Relaxed structures: GeTe

In GeTe, a fraction x of the Te atoms was replaced by Se. Every composition used one cell of 8 atoms with 4 of these sites, and the atoms and the lattice relaxed.

GeTe (R3m), relaxed in LDA (GPAW):
{"group": "R3m", "cell": {"a": 4.123, "c": 10.28}, "sites": [["Ge", "3a", 0, 0, 0.0082], ["Te", "3a", 0, 0, 0.5284]]}

Ge4Te3Se (R3m), relaxed in PBEsol (Quantum ESPRESSO):
{"group": "R3m", "cell": {"a": 8.23, "c": 10.372}, "sites": [["Ge", "3a", 0, 0, 0.0059], ["Ge", "9b", 0.1776, 0.3552, 0.3391], ["Se", "3a", 0, 0, 0.5382], ["Te", "9b", 0.167, 0.334, 0.8617]]}

Ge4Te3Se (R3m), relaxed in LDA (GPAW):
{"group": "R3m", "cell": {"a": 8.157, "c": 10.226}, "sites": [["Ge", "3a", 0, 0, 0.0077], ["Ge", "9b", 0.1771, 0.3542, 0.3394], ["Se", "3a", 0, 0, 0.536], ["Te", "9b", 0.1669, 0.3338, 0.8615]]}

Ge2TeSe (Pm), relaxed in PBEsol (Quantum ESPRESSO):
{"group": "Pm", "cell": {"a": 4.152, "b": 4.046, "c": 5.826, "beta": 91.87}, "sites": [["Ge", "1a", 0.99, 0, 0.9787], ["Ge", "1b", 0.5308, 0.5, 0.5169], ["Se", "1b", 0.5699, 0.5, 0.9621], ["Te", "1a", 0.0557, 0, 0.4691]]}

Ge2TeSe (Pm), relaxed in LDA (GPAW):
{"group": "Pm", "cell": {"a": 4.095, "b": 4.012, "c": 5.761, "beta": 91.47}, "sites": [["Ge", "1a", 0.993, 0, 0.9794], ["Ge", "1b", 0.5331, 0.5, 0.5154], ["Se", "1b", 0.565, 0.5, 0.9638], ["Te", "1a", 0.0552, 0, 0.4682]]}

Ge4TeSe3 (R3m), relaxed in PBEsol (Quantum ESPRESSO):
{"group": "R3m", "cell": {"a": 7.977, "c": 10.152}, "sites": [["Ge", "3a", 0, 0, 0.0038], ["Ge", "9b", 0.0161, 0.5081, 0.0038], ["Se", "9b", 0.1674, 0.3347, 0.867], ["Te", "3a", 0, 0, 0.53]]}

Ge4TeSe3 (R3m), relaxed in LDA (GPAW):
{"group": "R3m", "cell": {"a": 7.913, "c": 9.983}, "sites": [["Ge", "3a", 0, 0, 0.005], ["Ge", "9b", 0.0154, 0.5077, 0.0052], ["Se", "9b", 0.1673, 0.3346, 0.8652], ["Te", "3a", 0, 0, 0.5304]]}

GeSe (R3m), relaxed in PBEsol (Quantum ESPRESSO):
{"group": "R3m", "cell": {"a": 3.918, "c": 9.893}, "sites": [["Ge", "3a", 0, 0, 0.0058], ["Se", "3a", 0, 0, 0.5308]]}
